PrNi2Sb2 (P4/nmm)

The starting structure is Materials Project mp-1078736.

Method
VASP relaxed the atoms and the lattice in PBE, with PBE PAW potentials (Ni_pv, Sb, Pr_3), a 520 eV cutoff, Gaussian smearing of 0.1 eV and 6×6×3 k-points along the computed cell's own vectors. The spins are collinear and spin–orbit coupling is left out, so no moment has an orbital part. An atom's moment is the part within a sphere round it, so the atoms' moments needn't add up to the cell's.

Computing times, on virtual CPUs of a shared Intel Xeon server
Method | k-points | Work | Runs | Total CPU time
PBE (VASP) | 6×6×3 | 1 cell of 10 atoms, relaxed | 6 | 3.2 h
A total includes any relaxation, mostly from another method's geometry, and further runs for band edges, spin states, other properties or references, whose cells and meshes can differ.

The 4f electrons of Pr are frozen in the core, as in Pr³⁺, so no computed moment includes theirs. By Hund's rules the free ion has 3.2 μB, from spin and orbit together, and a crystal's field can lower that. The PBE formation energy is against the pure elements, each relaxed by the same method, and has no fitted corrections. In a test on known compounds, such values lay typically 0.05 eV per atom from measured enthalpies, and over 0.18 in one case of ten. It doesn't show whether the crystal is stable against other compounds.

Structure
The crystal is tetragonal, P4/nmm (No. 129, origin choice 1), with a = 4.488 Å, c = 10.031 Å. These and the sites are of the conventional cell, and the computed one has 10 atoms.

Element | Site | Position | Spin moment in PBE, without the 4f electrons of Pr (μB)
Ni | 2a | 0, 0, 0 | 0.00
Ni | 2c | 1/2, 0, 0.3764 | 0.00
Sb | 2b | 0, 0, 1/2 | 0.00
Sb | 2c | 1/2, 0, 0.1257 | 0.00
Pr | 2c | 0, 1/2, 0.2393 | 0.00

Results
Net spin moment of the 10-atom cell, without the 4f electrons of Pr: PBE gives 0.00 μB
Formation energy: PBE gives −0.647 eV/atom
Volume: PBE gives 20.20 Å³ per atom

In PBE the state given has no atom with a moment of 0.1 μB or more, and no gap or one of under 0.1 eV. Its spins started with sizes of 1.5 μB on Ni. The crystal was first relaxed from a start with parallel spins, and two other patterns of signs were then tried at that geometry. Both ended with much the same moments as the first. An order that wasn't tried may lie lower. The relaxation kept the symmetry of the atoms and their starting spins. Any distortions of under 0.02 Å were then averaged out.